Relaxed structures: TaNbN2

A uniaxial stress strained TaNbN2 along [11-20]. Positive strain is tensile. The atoms and the rest of the lattice relaxed, so that the only stress is the imposed one.

TaNbN2 (P-6m2), +1.5% uniaxial strain along [11-20], relaxed in LDA (VASP):
{"group": "Amm2", "cell": {"a": 5.691, "b": 2.961, "c": 5.027}, "sites": [["N", "4c", 0.2512, 0, 0.6672], ["Nb", "2a", 0, 0, 0.3328], ["Ta", "2b", 0.5, 0, 0.3329]]}

TaNbN2 (P-6m2), +3% uniaxial strain along [11-20], relaxed in LDA (VASP):
{"group": "Amm2", "cell": {"a": 5.679, "b": 3.004, "c": 5.005}, "sites": [["N", "4c", 0.2512, 0, 0.6676], ["Nb", "2a", 0, 0, 0.3323], ["Ta", "2b", 0.5, 0, 0.3325]]}

TaNbN2 (P-6m2), +4.5% uniaxial strain along [11-20], relaxed in LDA (VASP):
{"group": "Amm2", "cell": {"a": 5.667, "b": 3.048, "c": 4.982}, "sites": [["N", "4c", 0.2513, 0, 0.668], ["Nb", "2a", 0, 0, 0.3319], ["Ta", "2b", 0.5, 0, 0.3321]]}

TaNbN2 (P-6m2), +4.5% uniaxial strain along [11-20], other dimensions held, relaxed in LDA (VASP):
{"group": "Amm2", "cell": {"a": 5.702, "b": 3.048, "c": 5.052}, "sites": [["N", "4c", 0.2515, 0, 0.6674], ["Nb", "2a", 0, 0, 0.3325], ["Ta", "2b", 0.5, 0, 0.3327]]}
